Crystal record: YSc3S8 (P1)

This crystal was built from YS2 (C2/m) by replacing 75% of the Y by Sc in an ordered pattern.

How was it computed?
Structure relaxed by r2SCAN in our DFT code. Also run on that structure: the hybrid HSE06 (VASP). Relaxed separately: PBEsol (our DFT code).

Computing times, on virtual CPUs of a shared AMD EPYC server
Method | k-points | One run
r2SCAN (our DFT code) | 6×4×4 | 2.4 min on 1 CPU
PBEsol (our DFT code) | 6×4×4 | 85 s on 1 CPU
HSE06 (VASP) | 3×2×2 | not given
RS-DDH (VASP) | 3×2×2 | not given
One run is the wall time to compute the 12-atom cell from scratch, at fixed geometry with those k-points, plus any analysis of its bands, orbitals and charges, which differs between methods. One run of RS-DDH (VASP) leaves out the run for its permittivity.

The formation energy's elemental references include the S8 molecule.

Where are the atoms?
data_YSc3S8
_symmetry_space_group_name_H-M 'P1'
_symmetry_Int_Tables_number 1
_cell_length_a 4.764
_cell_length_b 7.459
_cell_length_c 8.145
_cell_angle_alpha 116.88
_cell_angle_beta 98.01
_cell_angle_gamma 100.15
loop_
_atom_site_label
_atom_site_fract_x
_atom_site_fract_y
_atom_site_fract_z
S1 0.7779 0.5097 0.159
S2 0.2805 0.0129 0.1532
S3 0.2312 0.5075 0.8563
S4 0.7229 0.982 0.8542
S5 0.314 0.535 0.455
S6 0.806 0.0238 0.4433
S7 0.6962 0.473 0.5386
S8 0.1739 0.9543 0.538
Sc1 0.1598 0.8018 0.7828
Y1 0.6568 0.2993 0.7784
Sc2 0.8435 0.2006 0.2201
Sc3 0.3372 0.7001 0.2212

What is known of its stability?
At 0 K, r2SCAN finds no imaginary vibration at the zone centre. Its r2SCAN energy of mixing from YS2 and ScS2 in the C2/m structure is +11 meV/atom.

What does the calculation predict?
Method | Band gap (eV) | Formation energy (eV/atom) | Volume per atom (Å³) | Mean static permittivity
r2SCAN | 1.77 | −1.847 | 20.51 | 13.4
HSE06 | 2.48 | n/a | n/a | n/a
PBEsol | 1.34 | −1.668 | 19.76 | 14.3

In r2SCAN the gap is indirect; the valence edge is mainly S p; the conduction edge is mainly Sc d.